Tetragonal LaYPt2B2N2 from first principles

LaYPt2B2N2 was derived from LaYIr2B2N2 (P4mm) by replacing Ir by Pt.

r2SCAN: meta-GGA DFT (our DFT code), gave the structure
PBEsol: plane-wave DFT (our DFT code), relaxed for itself
PET-OMat-S: machine-learned potential, relaxed for itself

Computing times, on virtual CPUs of a shared AMD EPYC server
Method | k-points | One run
r2SCAN (our DFT code) | 10×10×5 | 53 s on 1 CPU
PBEsol (our DFT code) | 10×10×5 | 38 s on 1 CPU
revTPSS (VASP) | 10×10×5 | not given
HSE06 (our DFT code) | 8×8×4 | 1.7 min on 4 CPUs
HSE12s (our DFT code) | 8×8×4 | 70 s on 4 CPUs
PET-OMat-S | n/a | 1.1 s on 1 CPU
One run is the wall time to compute the 8-atom cell from scratch, at fixed geometry with those k-points, plus any analysis of its bands, orbitals and charges, which differs between methods.

The resistivity is only the part that phonons cause in a perfect, ordered crystal, by the Boltzmann equation with harmonic phonons and no thermal expansion. In tests, half of 74 compounds measured 1.1 to 2 times r2SCAN's value, or 1.2 to 2.1 times PBEsol's, in part from their defects. A quarter measured more, carbides often several times as much, and a few about a third less than was computed. Spin-orbit coupling is left out, and can matter with Pt: in tests with Ta, W, Re, Ir and Pt, leaving it out put the resistivity 4 to 36% low. The mean over directions is the inverse of the mean conductivity, and is near a polycrystal's value.

The crystal is tetragonal, P4mm (No. 99), with a = 3.784 Å, c = 7.723 Å. Its sites are B 1a (0, 0, 0.501), 1b (1/2, 1/2, 0.836); N 1a (0, 0, 0.315), 1b (1/2, 1/2, 0.023); Y 1b (1/2, 1/2, 0.332); La 1a (0, 0, 0.002); Pt 2c (0, 1/2, 0.662).

At 0 K, r2SCAN finds no imaginary vibration in a supercell of 256 atoms.

Method | Formation energy (eV/atom) | Volume per atom (Å³) | Resistivity from phonons at 300 K (mean over directions), in μΩ cm | Bulk modulus (GPa)
r2SCAN | −1.254 | 13.82 | 35.6 | n/a
PBEsol | −1.197 | 13.54 | 29.7 | 195
PET-OMat-S | −1.158 | 13.98 | n/a | 175

It has no band gap in r2SCAN. It has none in HSE06 or HSE12s either.